Relaxed structures: Ta3NbC4

In Ta3NbC4, one C atom in 16 (next to 1 Nb and 5 Ta) was replaced by P or Cl. All runs used one cell of 32 atoms, in which the atoms and the lattice relaxed.

Ta3NbC4 (Cmmm), relaxed in PBE (VASP):
{"group": "Cmmm", "cell": {"a": 6.337, "b": 8.959, "c": 3.167}, "sites": [["C", "4h", 0.2477, 0.5, 0.5], ["C", "4i", 0, 0.2511, 0], ["Nb", "2a", 0, 0, 0], ["Ta", "2b", 0, 0.5, 0], ["Ta", "4f", 0.25, 0.25, 0.5]]}

P substituting for C (next to 1 Nb and 5 Ta) in Ta3NbC4 (Cmmm), 1 in 16, relaxed in PBE (VASP):
{"group": "Fmm2", "cell": {"a": 6.395, "b": 12.805, "c": 18.074}, "sites": [["C", "4a", 0, 0, 0.1226], ["C", "4a", 0, 0, 0.6285], ["C", "4a", 0, 0, 0.8743], ["C", "8c", 0, 0.2434, 0.3757], ["C", "8c", 0, 0.2499, 0.1245], ["C", "16e", 0.2496, 0.1263, 0.0004], ["C", "16e", 0.25, 0.1239, 0.7495], ["Nb", "4a", 0, 0, 0.0022], ["Nb", "4a", 0, 0, 0.5103], ["Nb", "8c", 0, 0.25, 0.2509], ["P", "4a", 0, 0, 0.3753], ["Ta", "4a", 0, 0, 0.24], ["Ta", "4a", 0, 0, 0.748], ["Ta", "8c", 0, 0.2495, 0.4996], ["Ta", "16e", 0.233, 0.1344, 0.8747], ["Ta", "16e", 0.2495, 0.1258, 0.6248]]}

Cl substituting for C (next to 1 Nb and 5 Ta) in Ta3NbC4 (Cmmm), 1 in 16, relaxed in PBE (VASP):
{"group": "Fmm2", "cell": {"a": 6.401, "b": 12.825, "c": 18.103}, "sites": [["C", "4a", 0, 0, 0.1213], ["C", "4a", 0, 0, 0.6296], ["C", "4a", 0, 0, 0.8742], ["C", "8c", 0, 0.238, 0.3759], ["C", "8c", 0, 0.2498, 0.1246], ["C", "16e", 0.248, 0.1227, 0.25], ["C", "16e", 0.2491, 0.1253, 0.4998], ["Cl", "4a", 0, 0, 0.3753], ["Nb", "4a", 0, 0, 0.0016], ["Nb", "4a", 0, 0, 0.5156], ["Nb", "8c", 0, 0.2486, 0.2516], ["Ta", "4a", 0, 0, 0.2345], ["Ta", "4a", 0, 0, 0.7482], ["Ta", "8c", 0, 0.248, 0.4994], ["Ta", "16e", 0.2224, 0.1388, 0.8747], ["Ta", "16e", 0.2486, 0.1282, 0.6247]]}
